Relaxed structures: LaIrAl3

Films of LaIrAl3 with (100) faces were cut to different thicknesses. Each has the bulk's composition, and bare surfaces. The in-plane lattice was held at the bulk's, and all atoms relaxed.

LaIrAl3 (I4mm), relaxed in r2SCAN:
{"group": "I4mm", "cell": {"a": 4.3, "c": 10.907}, "sites": [["Al", "2a", 0, 0, 0.5921], ["Al", "4b", 0, 0.5, 0.25], ["Ir", "2a", 0, 0, 0.3666], ["La", "2a", 0, 0, 0.0007]]}

LaIrAl3 (I4mm), relaxed in r2SCAN+D3(BJ):
{"group": "I4mm", "cell": {"a": 4.272, "c": 10.872}, "sites": [["Al", "2a", 0, 0, 0.5928], ["Al", "4b", 0, 0.5, 0.2495], ["Ir", "2a", 0, 0, 0.3672], ["La", "2a", 0, 0, 0.0006]]}

The (100) surface of LaIrAl3 (I4mm), 4.3 Å film, relaxed in r2SCAN:
10
Lattice="10.9035 0 0 0 4.3003 0 0 0 15.139" pbc="T T F"
Al 2.107 0 5.836
Al 0.484 2.15 6.333
La 6.003 2.15 6.302
Ir 4.257 0 7.039
Al 3.062 2.15 7.208
Al 8.514 0 7.931
Ir 9.709 2.15 8.1
La 0.552 0 8.837
Al 5.936 0 8.806
Al 7.559 2.15 9.303

The (100) surface of LaIrAl3 (I4mm), 4.3 Å film, relaxed in PBEsol:
10
Lattice="10.8802 0 0 0 4.2623 0 0 0 15.139" pbc="T T F"
Al 2.154 0 5.837
Al 0.507 2.131 6.261
La 5.956 2.131 6.399
Ir 4.234 0 7.142
Al 3.03 2.131 7.356
Al 8.47 0 7.783
Ir 9.674 2.131 7.997
La 0.516 0 8.74
Al 5.947 0 8.878
Al 7.594 2.131 9.302

The (100) surface of LaIrAl3 (I4mm), 4.3 Å film, relaxed in r2SCAN+D3(BJ):
10
Lattice="10.8711 0 0 0 4.2731 0 0 0 15.139" pbc="T T F"
Al 2.105 0 5.826
Al 0.479 2.137 6.318
La 5.991 2.137 6.298
Ir 4.246 0 7.046
Al 3.045 2.137 7.223
Al 8.481 0 7.916
Ir 9.682 2.137 8.093
La 0.555 0 8.841
Al 5.915 0 8.821
Al 7.541 2.137 9.313

The (100) surface of LaIrAl3 (I4mm), 6.4 Å film, relaxed in r2SCAN:
15
Lattice="10.9035 0 0 0 4.3003 0 0 0 17.278" pbc="T T F"
Al 1.013 2.15 6.38
Al 8.256 0 6.512
Ir 9.448 2.15 6.577
Al 2.62 0 6.696
La 5.451 2.15 6.665
Ir 4.13 0 8.639
Al 6.558 0 8.639
La 10.772 0 8.639
Al 2.674 2.15 8.639
Al 8.193 2.15 8.639
Al 2.62 0 10.582
La 5.451 2.15 10.613
Ir 9.448 2.15 10.701
Al 8.256 0 10.766
Al 1.013 2.15 10.898

The (100) surface of LaIrAl3 (I4mm), 6.4 Å film, relaxed in PBEsol:
15
Lattice="10.8802 0 0 0 4.2623 0 0 0 17.278" pbc="T T F"
Al 1.015 2.131 6.382
Al 8.24 0 6.51
Ir 9.448 2.131 6.602
Al 2.627 0 6.685
La 5.416 2.131 6.708
Ir 4.132 0 8.639
Al 6.554 0 8.639
La 10.734 0 8.639
Al 2.651 2.131 8.639
Al 8.159 2.131 8.639
Al 2.627 0 10.593
La 5.416 2.131 10.57
Ir 9.448 2.131 10.676
Al 8.24 0 10.768
Al 1.015 2.131 10.896

The (100) surface of LaIrAl3 (I4mm), 6.4 Å film, relaxed in r2SCAN+D3(BJ):
15
Lattice="10.8711 0 0 0 4.2731 0 0 0 17.278" pbc="T T F"
Al 1.016 2.137 6.372
Al 8.219 0 6.511
Ir 9.423 2.137 6.575
Al 2.615 0 6.692
La 5.435 2.137 6.651
Ir 4.117 0 8.639
Al 6.538 0 8.639
La 10.743 0 8.639
Al 2.662 2.137 8.639
Al 8.172 2.137 8.639
Al 2.615 0 10.586
La 5.435 2.137 10.627
Ir 9.423 2.137 10.703
Al 8.219 0 10.767
Al 1.016 2.137 10.906

The (100) surface of LaIrAl3 (I4mm), 8.6 Å film, relaxed in r2SCAN:
20
Lattice="10.9035 0 0 0 4.3003 0 0 0 19.417" pbc="T T F"
Al 0.929 2.15 6.271
Al 2.557 0 6.457
Al 8.226 0 6.545
La 5.514 2.15 6.639
Ir 9.388 2.15 6.745
Ir 4.099 0 8.332
La 10.826 0 8.505
Al 2.751 2.15 8.493
Al 6.524 0 8.762
Al 8.273 2.15 8.915
Al 2.821 0 10.502
Al 1.072 2.15 10.655
Al 8.203 0 10.924
La 5.374 2.15 10.912
Ir 9.551 2.15 11.085
Ir 3.936 0 12.672
La 0.063 0 12.778
Al 2.774 2.15 12.872
Al 8.008 2.15 12.96
Al 6.381 0 13.146

The (100) surface of LaIrAl3 (I4mm), 8.6 Å film, relaxed in PBEsol:
20
Lattice="10.8802 0 0 0 4.2623 0 0 0 19.417" pbc="T T F"
Al 0.92 2.131 6.271
Al 2.566 0 6.447
Al 8.189 0 6.581
La 5.521 2.131 6.696
Ir 9.379 2.131 6.78
Ir 4.101 0 8.326
La 10.788 0 8.493
Al 2.745 2.131 8.475
Al 6.507 0 8.807
Al 8.244 2.131 8.938
Al 2.803 0 10.479
Al 1.067 2.131 10.61
Al 8.185 0 10.942
La 5.348 2.131 10.924
Ir 9.542 2.131 11.091
Ir 3.939 0 12.637
La 0.081 0 12.721
Al 2.749 2.131 12.836
Al 8.006 2.131 12.97
Al 6.36 0 13.146

The (100) surface of LaIrAl3 (I4mm), 8.6 Å film, relaxed in r2SCAN+D3(BJ):
20
Lattice="10.8711 0 0 0 4.2731 0 0 0 19.417" pbc="T T F"
Al 0.94 2.137 6.268
Al 2.56 0 6.46
Al 8.189 0 6.555
La 5.493 2.137 6.633
Ir 9.367 2.137 6.737
Ir 4.084 0 8.349
La 10.797 0 8.51
Al 2.734 2.137 8.502
Al 6.502 0 8.76
Al 8.245 2.137 8.902
Al 2.809 0 10.515
Al 1.066 2.137 10.657
Al 8.17 0 10.915
La 5.362 2.137 10.907
Ir 9.52 2.137 11.068
Ir 3.932 0 12.68
La 0.057 0 12.784
Al 2.754 2.137 12.862
Al 7.995 2.137 12.957
Al 6.375 0 13.149

The (100) surface of LaIrAl3 (I4mm), 10.7 Å film, relaxed in r2SCAN:
25
Lattice="10.9035 0 0 0 4.3003 0 0 0 21.556" pbc="T T F"
Al 0.98 2.15 6.3
Al 2.598 0 6.526
Al 8.234 0 6.526
La 5.409 2.15 6.629
Ir 9.4 2.15 6.591
Ir 4.041 0 8.487
La 10.86 0 8.551
Al 2.723 2.15 8.618
Al 6.468 0 8.679
Al 8.197 2.15 8.691
Al 2.882 0 10.778
Al 8.241 0 10.778
Al 1.065 2.15 10.778
La 5.462 2.15 10.778
Ir 9.516 2.15 10.778
Al 6.468 0 12.877
Al 2.723 2.15 12.938
Al 8.197 2.15 12.865
La 10.86 0 13.005
Ir 4.041 0 13.069
La 5.409 2.15 14.927
Al 2.598 0 15.03
Al 8.234 0 15.03
Ir 9.4 2.15 14.965
Al 0.98 2.15 15.256

The (100) surface of LaIrAl3 (I4mm), 10.7 Å film, relaxed in PBEsol:
25
Lattice="10.8802 0 0 0 4.2623 0 0 0 21.556" pbc="T T F"
Al 0.989 2.131 6.307
Al 2.612 0 6.519
Al 8.217 0 6.57
La 5.388 2.131 6.69
Ir 9.413 2.131 6.672
Ir 4.036 0 8.495
La 10.825 0 8.555
Al 2.71 2.131 8.628
Al 6.45 0 8.716
Al 8.144 2.131 8.73
Al 2.877 0 10.778
Al 8.219 0 10.778
Al 1.076 2.131 10.778
La 5.426 2.131 10.778
Ir 9.512 2.131 10.778
Al 6.45 0 12.84
Al 8.144 2.131 12.826
Al 2.71 2.131 12.928
La 10.825 0 13.001
Ir 4.036 0 13.061
La 5.388 2.131 14.866
Ir 9.413 2.131 14.884
Al 2.612 0 15.037
Al 8.217 0 14.986
Al 0.989 2.131 15.249

The (100) surface of LaIrAl3 (I4mm), 10.7 Å film, relaxed in r2SCAN+D3(BJ):
25
Lattice="10.8711 0 0 0 4.2731 0 0 0 21.556" pbc="T T F"
Al 0.985 2.137 6.304
Al 2.598 0 6.534
Al 8.198 0 6.536
La 5.399 2.137 6.628
Ir 9.378 2.137 6.599
Ir 4.031 0 8.5
La 10.829 0 8.557
Al 2.708 2.137 8.623
Al 6.452 0 8.686
Al 8.169 2.137 8.696
Al 2.863 0 10.778
Al 8.207 0 10.778
Al 1.066 2.137 10.778
La 5.438 2.137 10.778
Ir 9.492 2.137 10.778
Al 6.452 0 12.87
Al 2.708 2.137 12.933
Al 8.169 2.137 12.86
La 10.829 0 12.999
Ir 4.031 0 13.056
La 5.399 2.137 14.928
Al 2.598 0 15.022
Al 8.198 0 15.02
Ir 9.378 2.137 14.957
Al 0.985 2.137 15.252
